Computed properties of ZrAlN (P31m)

ZrAlN was modelled from TiMoN (P31m; itself made from Ta2N by substitution) by replacing Mo by Al, then replacing Ti by Zr.

The geometry is from PBE (VASP, 520 eV cutoff) under symmetry constraints. Values from the machine-learned potential MACE-MPA-0 follow a separate relaxation.

Computing times, on virtual CPUs of a shared server
Method | k-points | One run
PBE (VASP) | 7×7×7 | 2.1 min on 1 CPU
MACE-MPA-0 | n/a | under 1 s on 1 CPU
One run is the wall time to compute the 9-atom cell from scratch, at fixed geometry with those k-points, plus any analysis of its bands, orbitals and charges, which differs between methods.

A machine-learned potential finds that this structure, once disturbed, distorts and gains at least 84 meV per atom. The density of states is a broadened average over interpolated bands, and can be 20% or more from the value at the Fermi level itself.

data_ZrAlN
_symmetry_space_group_name_H-M 'P31m'
_symmetry_Int_Tables_number 157
_cell_length_a 5.304
_cell_length_b 5.304
_cell_length_c 5.059
_cell_angle_alpha 90
_cell_angle_beta 90
_cell_angle_gamma 120
loop_
_atom_site_label
_atom_site_fract_x
_atom_site_fract_y
_atom_site_fract_z
N1 0.3333 0.6667 0.4533
N2 0 0 0.0903
Zr1 0 0.3332 0.7584
Al1 0 0.6485 0.2426

Formation energy (eV/atom): PBE gives −0.667, MACE-MPA-0 gives −0.813
Volume per atom (Å³): PBE gives 13.70, MACE-MPA-0 gives 13.37
Bulk modulus (GPa): MACE-MPA-0 gives 156
Density of states at E_F (states/eV per atom): PBE gives 0.42

It has no band gap in PBE, and the states at the Fermi level are mainly Zr d.

At 0 K, MACE-MPA-0 finds no imaginary vibration in a supercell of 72 atoms.